Relaxed structures: LiLaNb2O7

In LiLaNb2O7, every Li atom was replaced by Cu, Ag or In. Each began in the structure of LiLaNb2O7, and the atoms and the lattice relaxed within its symmetry.

LiLaNb2O7 (I-4m2), unstable to distortion according to a learned potential, relaxed in PBEsol:
{"group": "I-4m2", "cell": {"a": 3.861, "c": 19.689}, "sites": [["La", "2a", 0, 0, 0], ["Li", "2d", 0, 0.5, 0.75], ["Nb", "4e", 0, 0, 0.385], ["O", "2b", 0, 0, 0.5], ["O", "4e", 0, 0, 0.2945], ["O", "4f", 0, 0.5, 0.0918], ["O", "4f", 0, 0.5, 0.5942]]}

AgLaNb2O7 (I-4m2), unstable to distortion according to a learned potential, relaxed in PBEsol:
{"group": "I-4m2", "cell": {"a": 3.878, "c": 21.114}, "sites": [["Ag", "2d", 0, 0.5, 0.75], ["La", "2a", 0, 0, 0], ["Nb", "4e", 0, 0, 0.3942], ["O", "2b", 0, 0, 0.5], ["O", "4e", 0, 0, 0.3093], ["O", "4f", 0, 0.5, 0.0852], ["O", "4f", 0, 0.5, 0.5865]]}
